Relaxed structures: NbMo2

One point defect at a time was put into NbMo2: Mo vacancy; Nb-on-Mo antisite. The perfect cell has 27 atoms. Its lattice was held, and the atoms relaxed.

A neutral Mo vacancy in NbMo2 (P-3m1), 27-atom cell, relaxed in PBEsol:
{"group": "R3m", "cell": {"a": 13.423, "c": 8.284}, "sites": [["Mo", "3a", 0, 0, 0.2222], ["Mo", "3a", 0, 0, 0.5513], ["Mo", "9b", 0.1074, 0.5537, 0.6646], ["Mo", "9b", 0.1076, 0.5538, 0.3295], ["Mo", "9b", 0.1096, 0.5548, 0.9973], ["Mo", "18c", 0.0004, 0.3336, 0.5578], ["Nb", "9b", 0.2122, 0.1061, 0.7816], ["Nb", "9b", 0.2191, 0.1096, 0.1111], ["Nb", "9b", 0.2206, 0.1103, 0.4456]]}

A neutral Nb-on-Mo antisite in NbMo2 (P-3m1), 27-atom cell, relaxed in PBEsol:
{"group": "R3m", "cell": {"a": 13.423, "c": 8.284}, "sites": [["Mo", "3a", 0, 0, 0.2267], ["Mo", "3a", 0, 0, 0.5545], ["Mo", "9b", 0.1097, 0.5549, 0.6661], ["Mo", "9b", 0.1106, 0.5553, 0.9986], ["Mo", "9b", 0.111, 0.2221, 0.6649], ["Mo", "18c", 0.0003, 0.3335, 0.5568], ["Nb", "3a", 0, 0, 0.8908], ["Nb", "9b", 0.2213, 0.4427, 0.4436], ["Nb", "9b", 0.2219, 0.4438, 0.1111], ["Nb", "9b", 0.2222, 0.4444, 0.7781]]}
